Relaxed structures from a DFT study of a vacancy on O's site in Ga2O3 (C2/m); threefold (two tetrahedral Ga neighbors) O site

They can include metastable forms, forms that only their symmetry keeps from distorting, and reference structures, such as a clean host or a free molecule. Many lattices were held, and may come from another functional.

A supercell with the defect (36 Ga and 53 O atoms, charge +2), relaxed in r2SCAN:
89
Lattice="0 9.1397 0 7.5287 4.5699 -5.651 -10.8849 0 -5.6579" pbc="T T T"
O -3.588 6.113 -9.875
O -3.588 12.165 -9.875
O -3.573 9.138 -9.842
Ga -2.602 4.569 -9.612
Ga -2.554 7.614 -9.627
Ga -2.555 10.663 -9.627
O 0.22 6.082 -9.207
O 0.221 12.201 -9.206
O -5.878 4.57 -9.135
O -5.903 7.636 -9.118
O 0.276 9.142 -9.105
O -5.903 10.644 -9.119
O -2.134 4.569 -7.808
O -1.891 7.525 -7.839
O -1.893 10.751 -7.838
Ga 0.023 6.539 -7.507
Ga 0.026 11.745 -7.506
Ga -5.434 4.571 -7.365
Ga -5.406 7.647 -7.356
Ga -5.405 10.636 -7.356
Ga 0.789 9.142 -7.309
O -4.437 3.038 -7.069
O -4.437 6.105 -7.07
O -4.321 9.141 -7.096
O 1.555 7.512 -7.048
O 1.557 10.772 -7.048
Ga -8.647 1.534 -6.733
Ga -8.668 4.57 -6.74
Ga -8.647 7.606 -6.733
Ga 3.518 7.585 -6.666
Ga 3.52 10.695 -6.666
Ga -2.616 3.086 -6.58
Ga 3.835 4.57 -6.646
Ga -2.617 6.055 -6.58
Ga -2.447 9.142 -6.644
O -6.744 1.512 -6.063
O -6.745 7.627 -6.063
O -6.747 4.57 -6.048
O 5.613 4.57 -5.981
O 5.477 7.617 -6.001
O -0.606 9.141 -5.985
O 5.478 10.662 -6.001
O -0.706 3.078 -5.924
O -0.707 6.064 -5.923
O -8.797 3.061 -5.33
O -8.796 6.08 -5.329
O 3.443 6.056 -5.319
O -2.713 7.632 -5.285
O -8.834 9.14 -5.322
O 3.388 9.14 -5.31
O -2.712 10.652 -5.284
O 3.444 12.224 -5.319
O -2.747 4.571 -5.237
Ga -6.908 3.067 -4.695
Ga -6.908 6.075 -4.695
Ga -6.943 9.141 -4.7
Ga 5.388 6.118 -4.584
Ga 5.351 9.14 -4.63
Ga 5.388 12.162 -4.584
Ga -0.811 4.571 -4.54
Ga -0.813 7.617 -4.535
Ga -0.813 10.666 -4.535
O 1.115 4.57 -4.405
O -5.029 3.036 -4.307
O -5.029 6.104 -4.307
O 1.092 7.612 -4.261
O -5.064 9.14 -4.287
O 1.092 10.667 -4.262
Ga -4.073 1.509 -3.978
Ga 2.092 3.054 -4.011
Ga 2.092 6.086 -4.01
Ga -4.073 7.632 -3.978
Ga 2.086 9.14 -3.974
Ga -4.091 4.57 -3.942
O -1.199 3.052 -3.402
O -1.198 6.09 -3.402
O -1.185 9.141 -3.401
O -3.67 1.483 -2.183
O 2.584 3.059 -2.241
O -3.727 4.57 -2.154
O 2.583 6.08 -2.24
O -3.666 7.656 -2.183
O 2.572 9.139 -2.212
Ga -0.589 9.141 -1.656
Ga -0.694 3.05 -1.633
Ga -0.693 6.092 -1.633
O 0.331 1.55 -1.364
O 0.303 4.571 -1.37
O 0.331 7.593 -1.363

A supercell with the defect (64 Ga and 95 O atoms, charge +2), relaxed in r2SCAN:
159
Lattice="0 -12.1863 0 10.8849 0 5.6579 -2.7817 -6.0931 11.3065" pbc="T T T"
O -0.264 -10.649 1.432
O -0.276 -7.644 1.432
O -0.277 -4.543 1.432
O -0.264 -1.538 1.432
Ga 0.723 -12.187 1.696
Ga 0.762 -9.144 1.684
Ga 0.7 -6.093 1.679
Ga 0.761 -3.043 1.683
O 3.559 -10.674 2.111
O 3.559 -1.513 2.11
O 3.574 -7.621 2.211
O 3.574 -4.566 2.21
O 1.178 -12.186 3.497
O 1.424 -9.24 3.463
O 1.196 -6.093 3.457
O 1.423 -2.947 3.462
Ga 3.385 -10.19 3.804
Ga 3.386 -1.997 3.804
Ga 4.064 -7.559 3.989
Ga 4.064 -4.628 3.988
O 4.891 -9.186 4.25
O 4.891 -3.001 4.249
O 5.075 -6.093 4.314
Ga 6.861 -9.164 4.622
Ga 0.841 -7.607 4.638
Ga 6.979 -6.093 4.619
Ga 0.842 -4.578 4.637
Ga 6.861 -3.021 4.622
Ga 0.71 -13.674 4.712
Ga 7.163 -12.184 4.654
Ga 0.709 -10.699 4.712
O 8.944 -12.185 5.316
O 8.819 -9.162 5.306
O 2.711 -7.613 5.304
O 8.843 -6.093 5.311
O 2.711 -4.572 5.304
O 8.819 -3.024 5.306
O 2.637 -13.679 5.367
O 2.636 -10.694 5.367
O 6.773 -10.702 5.984
O 0.623 -9.135 6.004
O 6.767 -7.64 6.01
O 0.648 -6.093 6.015
O 6.767 -4.546 6.01
O 0.623 -3.052 6.004
O 6.772 -1.482 5.984
O 0.587 -12.187 6.063
Ga 2.534 -12.186 6.748
Ga 8.714 -10.641 6.721
Ga 8.678 -7.628 6.706
Ga 2.543 -6.093 6.716
Ga 8.678 -4.558 6.706
Ga 8.713 -1.544 6.721
Ga 2.53 -9.136 6.751
Ga 2.531 -3.05 6.75
O 4.465 -12.185 6.893
O -1.716 -13.719 7.027
O -1.716 -10.654 7.027
O 4.444 -9.138 7.034
O -1.701 -7.612 7.019
O 4.446 -6.092 7.045
O -1.701 -4.575 7.019
O 4.444 -3.046 7.034
Ga -0.72 -15.24 7.33
Ga 5.433 -13.703 7.307
Ga 5.434 -10.667 7.306
Ga -0.72 -9.134 7.33
Ga 5.444 -7.616 7.335
Ga -0.7 -6.094 7.316
Ga 5.444 -4.568 7.335
Ga -0.761 -12.187 7.366
O 8.333 -12.186 7.84
O 2.178 -13.706 7.881
O 2.178 -10.666 7.882
O 8.298 -9.141 7.866
O 2.166 -7.612 7.865
O 8.344 -6.093 7.863
O 2.166 -4.574 7.865
O 8.298 -3.046 7.866
O -0.218 -15.22 9.093
O 5.912 -13.703 9.083
O -0.243 -12.186 9.116
O 5.912 -10.669 9.083
O -0.218 -9.152 9.093
O 5.923 -7.618 9.107
O -0.241 -6.093 9.092
O 5.923 -4.567 9.107
Ga 8.749 -12.186 9.628
Ga 8.758 -9.123 9.645
Ga 2.672 -7.612 9.63
Ga 8.83 -6.093 9.643
Ga 2.672 -4.574 9.63
Ga 8.757 -3.063 9.645
Ga 2.661 -13.708 9.654
Ga 2.661 -10.664 9.654
O 3.652 -15.233 9.927
O 9.758 -13.717 9.911
O 3.659 -12.186 9.907
O 9.758 -10.656 9.911
O 3.652 -9.139 9.927
O 9.834 -7.639 9.9
O 3.659 -6.093 9.935
O 9.834 -4.547 9.9
Ga -0.573 -16.748 10.243
Ga -0.574 -7.625 10.243
Ga 5.558 -15.23 10.257
Ga -0.596 -13.708 10.263
Ga 5.562 -12.186 10.255
Ga -0.596 -10.665 10.263
Ga 5.558 -9.142 10.257
Ga 5.576 -6.093 10.264
O 1.321 -16.755 10.919
O 1.317 -13.697 10.948
O 1.317 -10.676 10.948
O 1.321 -7.618 10.919
O 7.477 -6.093 10.946
O 7.439 -15.239 10.958
O 7.442 -12.186 10.953
O 7.439 -9.133 10.958
O -0.726 -15.219 11.649
O -0.726 -9.154 11.649
O -0.754 -6.093 11.65
O 5.386 -13.71 11.66
O -0.751 -12.186 11.671
O 5.386 -10.662 11.66
O 5.386 -7.604 11.675
O 5.386 -4.582 11.675
Ga 1.18 -15.207 12.279
Ga 1.18 -9.167 12.279
Ga 1.151 -6.093 12.272
Ga 7.259 -13.716 12.364
Ga 1.14 -12.187 12.353
Ga 7.259 -10.657 12.364
Ga 7.269 -7.613 12.362
Ga 7.269 -4.574 12.362
O 3.06 -15.23 12.675
O 3.056 -12.186 12.693
O 3.06 -9.142 12.675
O 3.022 -6.093 12.702
Ga 4.03 -16.764 12.964
Ga 4.056 -13.709 12.978
Ga 4.056 -10.663 12.978
Ga 4.029 -7.608 12.965
O 6.898 -15.241 13.527
O 6.902 -12.187 13.523
O 6.898 -9.133 13.527
O 6.917 -6.093 13.534
O 4.401 -16.797 14.774
O 4.472 -13.741 14.772
O 4.473 -10.631 14.772
O 4.4 -7.573 14.775
Ga 7.375 -15.23 15.303
Ga 7.395 -12.187 15.295
Ga 7.375 -9.143 15.303
Ga 7.487 -6.093 15.28
O 8.408 -16.73 15.594
O 8.376 -13.711 15.601
O 8.376 -10.662 15.601
O 8.408 -7.643 15.594

A supercell with the defect (36 Ga and 53 O atoms, charge +2), relaxed in HSE06:
89
Lattice="0 9.1259 0 7.529 4.563 -5.6313 -10.8985 0 -5.6559" pbc="T T T"
O -3.623 6.104 -9.86
O -3.623 12.145 -9.86
O -3.603 9.124 -9.824
Ga -2.647 4.562 -9.595
Ga -2.595 7.602 -9.61
Ga -2.596 10.647 -9.609
O 0.193 6.075 -9.178
O 0.194 12.181 -9.178
O -5.895 4.563 -9.117
O -5.921 7.625 -9.098
O 0.25 9.127 -9.084
O -5.921 10.627 -9.098
O -2.19 4.562 -7.795
O -1.939 7.514 -7.826
O -1.941 10.734 -7.826
Ga -0.01 6.53 -7.487
Ga -0.004 11.729 -7.486
Ga -5.464 4.563 -7.35
Ga -5.437 7.634 -7.338
Ga 0.752 9.128 -7.292
Ga -5.436 10.619 -7.339
O -4.476 3.032 -7.051
O -4.476 6.096 -7.052
O -4.36 9.127 -7.076
O 1.51 7.505 -7.029
O 1.512 10.751 -7.029
Ga -8.689 1.532 -6.732
Ga -8.711 4.563 -6.739
Ga -8.689 7.594 -6.731
Ga -2.656 3.08 -6.57
Ga 3.815 4.563 -6.63
Ga -2.656 6.044 -6.569
Ga 3.485 7.573 -6.648
Ga -2.486 9.126 -6.628
Ga 3.487 10.679 -6.648
O -6.785 1.508 -6.065
O -6.787 4.563 -6.051
O -6.786 7.616 -6.065
O 5.584 4.563 -5.971
O 5.449 7.606 -5.987
O -0.649 9.126 -5.978
O 5.45 10.646 -5.988
O -0.748 3.074 -5.921
O -0.749 6.053 -5.921
O -8.833 3.056 -5.321
O 3.415 6.047 -5.298
O -8.833 6.071 -5.32
O -2.751 7.618 -5.264
O -8.872 9.126 -5.31
O 3.357 9.126 -5.287
O -2.749 10.637 -5.262
O 3.415 12.204 -5.298
O -2.785 4.563 -5.219
Ga -6.948 3.062 -4.69
Ga -6.948 6.065 -4.69
Ga -6.985 9.127 -4.692
Ga 5.365 6.111 -4.563
Ga 5.327 9.126 -4.61
Ga 5.366 12.141 -4.563
Ga -0.843 4.563 -4.529
Ga -0.847 7.604 -4.521
Ga -0.847 10.649 -4.52
O 1.085 4.562 -4.402
O -5.068 3.031 -4.303
O -5.068 6.095 -4.303
O 1.061 7.6 -4.257
O -5.103 9.126 -4.285
O 1.061 10.651 -4.258
Ga -4.122 1.506 -3.973
Ga 2.053 3.049 -4.008
Ga 2.052 6.077 -4.008
Ga -4.122 7.621 -3.973
Ga 2.045 9.126 -3.969
Ga -4.138 4.563 -3.941
O -1.208 3.048 -3.391
O -1.207 6.079 -3.391
O -1.197 9.126 -3.388
O -3.726 1.478 -2.182
O 2.534 3.055 -2.241
O -3.782 4.563 -2.156
O 2.534 6.07 -2.24
O -3.722 7.647 -2.182
O 2.521 9.126 -2.21
Ga -0.716 3.045 -1.625
Ga -0.715 6.082 -1.625
Ga -0.607 9.126 -1.648
O 0.3 1.547 -1.356
O 0.272 4.563 -1.359
O 0.3 7.58 -1.356

A supercell with the defect (36 Ga and 53 O atoms, charge +2), relaxed in PBEsol:
89
Lattice="0 9.148 0 7.5225 4.574 -5.6366 -10.8866 0 -5.6577" pbc="T T T"
O -3.621 6.117 -9.859
O -3.62 12.175 -9.859
O -3.605 9.146 -9.824
Ga -2.637 4.572 -9.596
Ga -2.589 7.619 -9.615
Ga -2.59 10.672 -9.613
O 0.175 6.09 -9.194
O 0.176 12.211 -9.193
O -5.917 4.575 -9.126
O -5.942 7.644 -9.107
O 0.228 9.15 -9.093
O -5.942 10.654 -9.108
O -2.158 4.572 -7.796
O -1.922 7.532 -7.828
O -1.925 10.758 -7.827
Ga -0.013 6.548 -7.494
Ga -0.007 11.757 -7.494
Ga -5.463 4.575 -7.359
Ga -5.434 7.654 -7.349
Ga 0.756 9.151 -7.3
Ga -5.433 10.645 -7.349
O -4.471 3.041 -7.063
O -4.47 6.11 -7.063
O -4.355 9.149 -7.084
O 1.52 7.521 -7.038
O 1.522 10.78 -7.038
Ga -8.678 1.535 -6.735
Ga -8.699 4.573 -6.742
Ga -8.678 7.612 -6.735
Ga 3.484 7.591 -6.654
Ga 3.487 10.703 -6.654
Ga -2.651 3.087 -6.573
Ga 3.806 4.573 -6.638
Ga -2.652 6.059 -6.572
Ga -2.48 9.149 -6.636
O -6.774 1.512 -6.059
O -6.775 7.633 -6.059
O -6.778 4.573 -6.046
O 5.581 4.573 -5.966
O 5.445 7.623 -5.985
O -0.639 9.148 -5.973
O 5.445 10.672 -5.986
O -0.738 3.08 -5.912
O -0.739 6.07 -5.912
O -8.828 3.064 -5.333
O -8.828 6.085 -5.332
O 3.41 6.062 -5.307
O -2.749 7.638 -5.277
O -8.866 9.149 -5.323
O 3.355 9.148 -5.298
O -2.747 10.661 -5.275
O 3.411 12.235 -5.308
O -2.78 4.574 -5.227
Ga -6.94 3.07 -4.69
Ga -6.941 6.08 -4.691
Ga -6.976 9.15 -4.697
Ga 5.357 6.124 -4.568
Ga 5.32 9.148 -4.614
Ga 5.357 12.173 -4.568
Ga -0.844 4.575 -4.524
Ga -0.846 7.623 -4.525
Ga -0.847 10.674 -4.525
O 1.084 4.573 -4.402
O -5.061 3.038 -4.304
O -5.061 6.109 -4.303
O 1.06 7.618 -4.254
O -5.099 9.148 -4.275
O 1.06 10.677 -4.254
Ga -4.111 1.51 -3.973
Ga 2.055 3.056 -4.003
Ga 2.055 6.09 -4.003
Ga -4.11 7.638 -3.973
Ga 2.049 9.147 -3.967
Ga -4.128 4.574 -3.937
O -1.238 3.054 -3.396
O -1.236 6.096 -3.395
O -1.223 9.149 -3.394
O -3.696 1.485 -2.182
O 2.561 3.061 -2.238
O -3.751 4.573 -2.153
O 2.56 6.084 -2.237
O -3.69 7.66 -2.183
O 2.548 9.147 -2.209
Ga -0.613 9.149 -1.656
Ga -0.72 3.052 -1.631
Ga -0.719 6.097 -1.63
O 0.301 1.551 -1.361
O 0.273 4.574 -1.369
O 0.301 7.599 -1.36
